Relaxed structures: TiCoGe

In TiCoGe, one Ge atom in 8 was replaced by Al, Si or Ga. All runs used one cell of 24 atoms, in which the atoms and the lattice relaxed.

TiCoGe (Pnma), relaxed in BEEF-vdW (VASP):
{"group": "Pnma", "cell": {"a": 6.213, "b": 3.807, "c": 7.055}, "sites": [["Co", "4c", 0.1397, 0.25, 0.5677], ["Ge", "4c", 0.241, 0.75, 0.3911], ["Ti", "4c", 0.0175, 0.25, 0.2036]]}

Al substituting for Ge in TiCoGe (Pnma), 1 in 8, relaxed in r2SCAN (our DFT code):
24
Lattice="-6.1872 3.8077 -0.0028 6.1872 3.8077 0.0028 -0.0032 -3.8077 -6.9403" pbc="T T T"
Co 3.938 0.952 -6.465
Co -2.246 0.952 -6.444
Ge -4.566 0.952 -6.207
Ge 1.584 0.952 -6.202
Ti -0.08 -0.971 -5.508
Ti -0.08 2.875 -5.508
Ti 3.011 2.828 -4.927
Ti -3.176 2.883 -4.93
Al -1.449 0.952 -4.194
Ge 4.711 0.952 -4.199
Co 0.873 0.952 -3.942
Co 0.863 4.76 -3.949
Co -0.854 -0.958 -2.996
Co -0.854 2.861 -2.996
Ge -4.707 2.854 -2.742
Ge 1.48 2.857 -2.74
Ti -3.037 0.952 -1.988
Ti 3.171 0.952 -2.034
Ti 0.062 0.952 -1.454
Ti 0.08 4.76 -1.429
Ge 4.571 2.846 -0.734
Ge -1.616 2.866 -0.737
Co -3.951 2.852 -0.481
Co 2.236 2.859 -0.479

Al substituting for Ge in TiCoGe (Pnma), 1 in 8, relaxed in PBEsol (our DFT code):
24
Lattice="-6.1341 3.7889 -0.0043 6.1341 3.7889 0.0043 -0.0048 -3.7889 -6.9287" pbc="T T T"
Co 3.914 0.947 -6.457
Co -2.214 0.947 -6.446
Ge -4.525 0.947 -6.186
Ge 1.562 0.947 -6.184
Ti -0.089 -0.97 -5.51
Ti -0.089 2.864 -5.51
Ti 2.972 2.806 -4.908
Ti -3.162 2.878 -4.913
Al -1.447 0.947 -4.198
Ge 4.67 0.947 -4.199
Co 0.876 0.947 -3.929
Co 0.871 4.736 -3.934
Co -0.858 -0.954 -2.997
Co -0.858 2.848 -2.997
Ge -4.664 2.841 -2.729
Ge 1.47 2.842 -2.725
Ti -3.005 0.947 -1.99
Ti 3.152 0.947 -2.042
Ti 0.073 0.947 -1.438
Ti 0.086 4.736 -1.42
Ge -1.601 2.85 -0.746
Ge 4.534 2.833 -0.742
Co -3.93 2.838 -0.475
Co 2.204 2.845 -0.47

Al substituting for Ge in TiCoGe (Pnma), 1 in 8, relaxed in BEEF-vdW (VASP):
24
Lattice="-6.196 3.8411 -0.0034 6.196 3.8411 0.0034 -0.0039 -3.8411 -7.0409" pbc="T T T"
Co 3.959 0.96 -6.557
Co -2.231 0.96 -6.536
Ge -4.583 0.96 -6.294
Ge 1.571 0.96 -6.289
Ti -0.096 -0.982 -5.591
Ti -0.096 2.902 -5.591
Ti -3.197 2.91 -4.998
Ti 2.999 2.852 -4.995
Al -1.467 0.96 -4.258
Ge 4.706 0.96 -4.262
Co 0.888 0.96 -3.999
Co 0.884 4.801 -4.004
Co -0.873 -0.963 -3.043
Co -0.873 2.884 -3.043
Ge -4.701 2.88 -2.779
Ge 1.495 2.882 -2.775
Ti 3.189 0.96 -2.066
Ti -3.026 0.96 -2.019
Ti 0.078 0.96 -1.47
Ti 0.095 4.801 -1.45
Ge -1.606 2.89 -0.752
Ge 4.59 2.871 -0.748
Co -3.974 2.877 -0.487
Co 2.222 2.885 -0.484

Al substituting for Ge in TiCoGe (Pnma), 1 in 8, relaxed in HSE06 (our DFT code):
24
Lattice="-6.1504 3.8043 -0.004 6.1504 3.8043 0.004 -0.0045 -3.8043 -6.9097" pbc="T T T"
Co -2.265 0.951 -6.402
Co 3.889 0.951 -6.428
Ge -4.568 0.951 -6.196
Ge 1.545 0.951 -6.189
Ti -0.081 -0.964 -5.467
Ti -0.081 2.866 -5.467
Ti 2.997 2.822 -4.945
Ti -3.154 2.884 -4.949
Al -1.454 0.951 -4.16
Ge 4.678 0.951 -4.16
Co 0.843 0.951 -3.931
Co 0.848 4.755 -3.931
Co -0.837 -0.955 -2.987
Co -0.837 2.857 -2.987
Ge -4.663 2.856 -2.751
Ge 1.488 2.851 -2.747
Ti 3.147 0.951 -1.987
Ti -3.024 0.951 -1.934
Ti 0.065 0.951 -1.46
Ti 0.082 4.755 -1.436
Ge 4.567 2.839 -0.717
Ge -1.583 2.868 -0.721
Co -3.903 2.85 -0.482
Co 2.247 2.856 -0.478

Si substituting for Ge in TiCoGe (Pnma), 1 in 8, relaxed in r2SCAN (our DFT code):
24
Lattice="-6.1873 3.7681 0.0083 6.1873 3.7681 -0.0083 0.0094 -3.7681 -6.9346" pbc="T T T"
Co 3.961 0.942 -6.479
Co -2.217 0.942 -6.396
Ge -4.574 0.942 -6.189
Ge 1.647 0.942 -6.164
Ti -0.091 -0.928 -5.519
Ti -0.091 2.812 -5.519
Ti -3.157 2.779 -4.862
Ti 3.03 2.873 -4.871
Si -1.423 0.942 -4.208
Ge 4.704 0.942 -4.225
Co 0.826 0.942 -3.939
Co 0.847 4.71 -3.944
Co -0.868 -0.913 -3.021
Co -0.868 2.797 -3.021
Ge -4.713 2.822 -2.714
Ge 1.474 2.83 -2.723
Ti -2.978 0.942 -2.086
Ti 3.173 0.942 -2.048
Ti 0.077 0.942 -1.433
Ti 0.105 4.71 -1.402
Ge -1.618 2.836 -0.752
Ge 4.569 2.816 -0.76
Co -3.946 2.825 -0.465
Co 2.241 2.827 -0.474

Si substituting for Ge in TiCoGe (Pnma), 1 in 8, relaxed in PBEsol (our DFT code):
24
Lattice="-6.1317 3.7437 0.0081 6.1317 3.7437 -0.0081 0.0091 -3.7437 -6.9324" pbc="T T T"
Co 3.941 0.936 -6.491
Co -2.181 0.936 -6.412
Ge -4.531 0.936 -6.169
Ge 1.633 0.936 -6.139
Ti -0.105 -0.925 -5.539
Ti -0.105 2.797 -5.539
Ti -3.147 2.761 -4.84
Ti 2.985 2.855 -4.848
Si -1.409 0.936 -4.226
Ge 4.662 0.936 -4.244
Co 0.836 0.936 -3.924
Co 0.857 4.68 -3.93
Co -0.875 -0.909 -3.032
Co -0.875 2.781 -3.032
Ge -4.673 2.805 -2.693
Ge 1.459 2.81 -2.701
Ti -2.938 0.936 -2.106
Ti 3.162 0.936 -2.071
Ti 0.092 0.936 -1.407
Ti 0.122 4.68 -1.379
Ge -1.605 2.818 -0.772
Ge 4.526 2.798 -0.78
Co -3.927 2.805 -0.451
Co 2.205 2.811 -0.459

Si substituting for Ge in TiCoGe (Pnma), 1 in 8, relaxed in BEEF-vdW (VASP):
24
Lattice="-6.2 3.7938 0.0098 6.2 3.7938 -0.0098 0.011 -3.7938 -7.0383" pbc="T T T"
Co 3.99 0.948 -6.584
Co -2.202 0.948 -6.499
Ge -4.594 0.948 -6.272
Ge 1.648 0.948 -6.239
Ti -0.11 -0.932 -5.612
Ti -0.11 2.829 -5.612
Ti -3.182 2.789 -4.919
Ti 3.018 2.901 -4.929
Si -1.432 0.948 -4.284
Ge 4.703 0.948 -4.302
Co 0.845 0.948 -3.991
Co 0.867 4.742 -3.999
Co -0.886 -0.918 -3.072
Co -0.886 2.815 -3.072
Ge 1.486 2.849 -2.751
Ge -4.714 2.842 -2.741
Ti -2.962 0.948 -2.137
Ti 3.199 0.948 -2.093
Ti 0.096 0.948 -1.441
Ti 0.128 4.742 -1.408
Ge 4.587 2.835 -0.786
Ge -1.613 2.855 -0.777
Co -3.972 2.842 -0.464
Co 2.228 2.849 -0.474

Si substituting for Ge in TiCoGe (Pnma), 1 in 8, relaxed in HSE06 (our DFT code):
24
Lattice="-6.1635 3.7637 0.0087 6.1635 3.7637 -0.0087 0.0099 -3.7637 -6.8911" pbc="T T T"
Co 3.927 0.941 -6.433
Co -2.235 0.941 -6.344
Ge -4.57 0.941 -6.167
Ge 1.629 0.941 -6.146
Ti -0.085 -0.926 -5.456
Ti -0.085 2.807 -5.456
Ti -3.138 2.776 -4.856
Ti 3.026 2.87 -4.865
Si -1.431 0.941 -4.161
Ge 4.667 0.941 -4.18
Co 0.803 0.941 -3.923
Co 0.814 4.705 -3.932
Co -0.841 -0.912 -2.997
Co -0.841 2.794 -2.997
Ge -4.678 2.813 -2.716
Ge 1.486 2.832 -2.724
Ti -2.97 0.941 -2.049
Ti 3.153 0.941 -2.006
Ti 0.07 0.941 -1.459
Ti 0.098 4.705 -1.42
Ge -1.596 2.834 -0.728
Ge 4.568 2.812 -0.737
Co -3.909 2.823 -0.466
Co 2.254 2.822 -0.475

Ga substituting for Ge in TiCoGe (Pnma), 1 in 8, relaxed in r2SCAN (our DFT code):
24
Lattice="-6.1879 3.7992 -0.0027 6.1879 3.7992 0.0027 -0.0031 -3.7992 -6.9451" pbc="T T T"
Co -2.257 0.95 -6.472
Co 3.937 0.95 -6.465
Ge -4.581 0.95 -6.211
Ge 1.595 0.95 -6.21
Ti -0.086 -0.944 -5.499
Ti -0.086 2.844 -5.499
Ti 3.011 2.836 -4.926
Ti -3.177 2.863 -4.929
Ga -1.484 0.95 -4.201
Ge 4.712 0.95 -4.209
Co 0.867 0.95 -3.951
Co 0.858 4.749 -3.954
Co -0.847 -0.96 -2.988
Co -0.847 2.86 -2.988
Ge -4.701 2.848 -2.742
Ge 1.487 2.851 -2.74
Ti -3.025 0.95 -2.006
Ti 3.18 0.95 -2.038
Ti 0.072 0.95 -1.453
Ti 0.081 4.749 -1.435
Ge 4.575 2.845 -0.732
Ge -1.613 2.854 -0.735
Co -3.948 2.847 -0.481
Co 2.24 2.852 -0.478

Ga substituting for Ge in TiCoGe (Pnma), 1 in 8, relaxed in PBEsol (our DFT code):
24
Lattice="-6.1337 3.7778 -0.0036 6.1337 3.7778 0.0036 -0.004 -3.7778 -6.9356" pbc="T T T"
Co -2.223 0.944 -6.473
Co 3.916 0.944 -6.463
Ge -4.542 0.944 -6.189
Ge 1.579 0.944 -6.191
Ti -0.096 -0.938 -5.504
Ti -0.096 2.827 -5.504
Ti -3.161 2.849 -4.909
Ti 2.973 2.817 -4.906
Ga -1.478 0.944 -4.207
Ge 4.67 0.944 -4.215
Co 0.871 0.944 -3.938
Co 0.865 4.722 -3.94
Co -0.853 -0.955 -2.991
Co -0.853 2.844 -2.991
Ge -4.659 2.832 -2.727
Ge 1.475 2.835 -2.724
Ti -2.988 0.944 -2.016
Ti 3.162 0.944 -2.049
Ti 0.083 0.944 -1.437
Ti 0.09 4.722 -1.421
Ge -1.598 2.837 -0.746
Ge 4.536 2.83 -0.742
Co -3.927 2.832 -0.474
Co 2.206 2.835 -0.47

Ga substituting for Ge in TiCoGe (Pnma), 1 in 8, relaxed in BEEF-vdW (VASP):
24
Lattice="-6.198 3.8323 -0.0043 6.198 3.8323 0.0043 -0.0048 -3.8323 -7.0505" pbc="T T T"
Co -2.243 0.958 -6.574
Co 3.959 0.958 -6.563
Ge -4.599 0.958 -6.299
Ge 1.58 0.958 -6.302
Ti -0.103 -0.956 -5.589
Ti -0.103 2.873 -5.589
Ti -3.202 2.894 -5.002
Ti 2.996 2.854 -4.997
Ga -1.506 0.958 -4.269
Ge 4.707 0.958 -4.275
Co 0.885 0.958 -4.009
Co 0.879 4.79 -4.01
Co -0.865 -0.969 -3.036
Co -0.865 2.885 -3.036
Ge -4.697 2.873 -2.78
Ge 1.501 2.875 -2.776
Ti 3.201 0.958 -2.073
Ti -3.016 0.958 -2.035
Ti 0.09 0.958 -1.467
Ti 0.097 4.79 -1.455
Ge -1.603 2.878 -0.751
Ge 4.595 2.871 -0.747
Co -3.972 2.873 -0.488
Co 2.226 2.876 -0.484

Ga substituting for Ge in TiCoGe (Pnma), 1 in 8, relaxed in HSE06 (our DFT code):
24
Lattice="-6.1528 3.798 -0.0042 6.1528 3.798 0.0042 -0.0048 -3.798 -6.9138" pbc="T T T"
Co -2.275 0.949 -6.436
Co 3.888 0.949 -6.427
Ge -4.583 0.949 -6.201
Ge 1.554 0.949 -6.197
Ti -0.084 -0.943 -5.457
Ti -0.084 2.842 -5.457
Ti 2.993 2.83 -4.943
Ti -3.16 2.867 -4.947
Ga -1.49 0.949 -4.165
Ge 4.68 0.949 -4.171
Co 0.845 0.949 -3.936
Co 0.842 4.747 -3.937
Co -0.825 -0.963 -2.977
Co -0.825 2.862 -2.977
Ge -4.656 2.85 -2.75
Ge 1.497 2.847 -2.746
Ti -3.019 0.949 -1.951
Ti 3.156 0.949 -1.992
Ti 0.073 0.949 -1.464
Ti 0.08 4.747 -1.444
Ge 4.57 2.842 -0.714
Ge -1.583 2.855 -0.719
Co -3.902 2.845 -0.481
Co 2.251 2.852 -0.477
